Relaxed structures: BiRu2AlO6

One point defect at a time was put into BiRu2AlO6: Al vacancy; Ru vacancy (site 2 of 2). The perfect cell has 40 atoms. Its lattice was held, and the atoms relaxed.

BiRu2AlO6 (R3), spin-polarized, relaxed in r2SCAN:
{"group": "R3", "cell": {"a": 5.218, "c": 14.432}, "sites": [["Al", "3a", 0, 0, 0.0167], ["Bi", "3a", 0, 0, 0.5017], ["O", "9b", 0.0004, 0.329, 0.9606], ["O", "9b", 0.0786, 0.711, 0.7742], ["Ru", "3a", 0, 0, 0.2137], ["Ru", "3a", 0, 0, 0.7055]]}

BiRu2AlO6 (R3), spin-polarized, relaxed in PBEsol:
{"group": "R3", "cell": {"a": 5.204, "c": 14.334}, "sites": [["Al", "3a", 0, 0, 0.9838], ["Bi", "3a", 0, 0, 0.4981], ["O", "9b", 0.0006, 0.3365, 0.373], ["O", "9b", 0.0338, 0.6198, 0.5588], ["Ru", "3a", 0, 0, 0.2943], ["Ru", "3a", 0, 0, 0.7866]]}

A neutral Al vacancy in BiRu2AlO6 (R3), 40-atom cell, spin-polarized, relaxed in r2SCAN:
{"group": "R3", "cell": {"a": 10.435, "c": 14.432}, "sites": [["Al", "9b", 0.0016, 0.4978, 0.0157], ["Bi", "3a", 0, 0, 0.493], ["Bi", "9b", 0.1619, 0.3354, 0.8307], ["O", "9b", 0.0007, 0.3311, 0.9605], ["O", "9b", 0.0016, 0.8055, 0.9537], ["O", "9b", 0.0151, 0.21, 0.4417], ["O", "9b", 0.0197, 0.6445, 0.1069], ["O", "9b", 0.0454, 0.1702, 0.1247], ["O", "9b", 0.1662, 0.1637, 0.2953], ["O", "9b", 0.1679, 0.1593, 0.6237], ["O", "9b", 0.182, 0.0397, 0.774], ["Ru", "3a", 0, 0, 0.2099], ["Ru", "3a", 0, 0, 0.7038], ["Ru", "9b", 0.0032, 0.5067, 0.2146], ["Ru", "9b", 0.0043, 0.5064, 0.7068]]}

A neutral Al vacancy in BiRu2AlO6 (R3), 40-atom cell, spin-polarized, relaxed in PBEsol (doubtful):
{"group": "R3", "cell": {"a": 10.407, "c": 14.334}, "sites": [["Al", "9b", 0.003, 0.4968, 0.0158], ["Bi", "3a", 0, 0, 0.4961], ["Bi", "9b", 0.161, 0.3372, 0.8285], ["O", "9b", 0.0026, 0.3299, 0.9572], ["O", "9b", 0.008, 0.8068, 0.9509], ["O", "9b", 0.0126, 0.2092, 0.4417], ["O", "9b", 0.022, 0.7111, 0.4419], ["O", "9b", 0.0453, 0.1688, 0.1251], ["O", "9b", 0.1662, 0.1618, 0.2948], ["O", "9b", 0.1681, 0.162, 0.6265], ["O", "9b", 0.1834, 0.0406, 0.7754], ["Ru", "3a", 0, 0, 0.2106], ["Ru", "3a", 0, 0, 0.7049], ["Ru", "9b", 0.0032, 0.5086, 0.2155], ["Ru", "9b", 0.0046, 0.5096, 0.7068]]}

A neutral Ru vacancy (site 2 of 2) in BiRu2AlO6 (R3), 40-atom cell, spin-polarized, relaxed in r2SCAN:
{"group": "R3", "cell": {"a": 10.435, "c": 14.432}, "sites": [["Al", "3a", 0, 0, 0.015], ["Al", "9b", 0.1662, 0.3432, 0.3524], ["Bi", "3a", 0, 0, 0.5028], ["Bi", "9b", 0.1871, 0.7912, 0.8352], ["O", "9b", 0.0027, 0.3344, 0.958], ["O", "9b", 0.0108, 0.2063, 0.439], ["O", "9b", 0.0166, 0.8252, 0.2907], ["O", "9b", 0.0169, 0.6393, 0.1108], ["O", "9b", 0.0604, 0.1589, 0.1038], ["O", "9b", 0.1581, 0.1554, 0.629], ["O", "9b", 0.1703, 0.6779, 0.6244], ["O", "9b", 0.1777, 0.4856, 0.4482], ["Ru", "3a", 0, 0, 0.7186], ["Ru", "9b", 0.1604, 0.8203, 0.0336], ["Ru", "9b", 0.1612, 0.3388, 0.5477]]}

A neutral Ru vacancy (site 2 of 2) in BiRu2AlO6 (R3), 40-atom cell, spin-polarized, relaxed in PBEsol:
{"group": "R3", "cell": {"a": 10.407, "c": 14.334}, "sites": [["Al", "3a", 0, 0, 0.0157], ["Al", "9b", 0.166, 0.3428, 0.3516], ["Bi", "3a", 0, 0, 0.5037], ["Bi", "9b", 0.187, 0.7951, 0.8354], ["O", "9b", 0.0015, 0.3378, 0.6248], ["O", "9b", 0.0093, 0.2071, 0.4398], ["O", "9b", 0.0154, 0.8267, 0.2909], ["O", "9b", 0.0189, 0.6415, 0.1103], ["O", "9b", 0.0593, 0.1593, 0.1047], ["O", "9b", 0.1583, 0.1575, 0.6281], ["O", "9b", 0.168, 0.6773, 0.6247], ["O", "9b", 0.179, 0.485, 0.4482], ["Ru", "3a", 0, 0, 0.718], ["Ru", "9b", 0.1598, 0.8209, 0.0338], ["Ru", "9b", 0.1612, 0.3367, 0.5469]]}
